Crystal record: Ca2Ag2Al5Ga (Amm2)

Ca2Ag2Al5Ga was modelled from BaAgGa3 (I4mm) by replacing Ba by Ca, then replacing 83.3% of the Ga by Al in an ordered pattern.

r2SCAN: meta-GGA DFT (VASP), gave the structure
PET-MAD-S 1.6: machine-learned potential, relaxed for itself

Computing times, on virtual CPUs of a shared Intel Xeon server
Method | k-points | One run
r2SCAN (VASP) | 6×6×6 | 3.4 min on 2 CPUs
v2-sregTM (VASP) | 6×6×6 | 4.4 min on 2 CPUs
PET-MAD-S 1.6 | n/a | under 1 s on 1 CPU
One run is the wall time to compute the 10-atom cell from scratch, at fixed geometry with those k-points, plus any analysis of its bands, orbitals and charges, which differs between methods.

The density of states is a broadened average over interpolated bands, and can be 20% or more from the value at the Fermi level itself.

Property | r2SCAN | PET-MAD-S 1.6
Formation energy (eV/atom) | −0.347 | −0.344
Volume per atom (Å³) | 20.19 | 20.26
Bulk modulus (GPa) | n/a | 67
Density of states within 0.4 eV of E_F (states/eV per atom) | 0.32 | n/a

It has no band gap in r2SCAN.

At 0 K, PET-MAD-S 1.6 finds no imaginary vibration in a supercell of 80 atoms. Its r2SCAN energy of mixing from CaAgGa3 and CaAgAl3 in the I4mm structure is −30 meV/atom.

The crystal is orthorhombic (Amm2). Its primitive cell in extended XYZ format, in Å:
10
Lattice="0 -4.1424 4.1424 0 4.1414 4.1414 -5.8845 -2.0707 -2.0707" pbc="T T T"
Al -1.249 -2.071 2.071
Al -2.899 -2.069 4.153
Al -2.899 2.069 4.131
Al -2.899 -0.011 6.211
Al -2.899 0.01 2.073
Ga -1.258 2.071 2.071
Ag -4.545 0 0
Ag -4.558 0 4.142
Ca -5.866 2.071 2.071
Ca -5.866 -2.071 2.071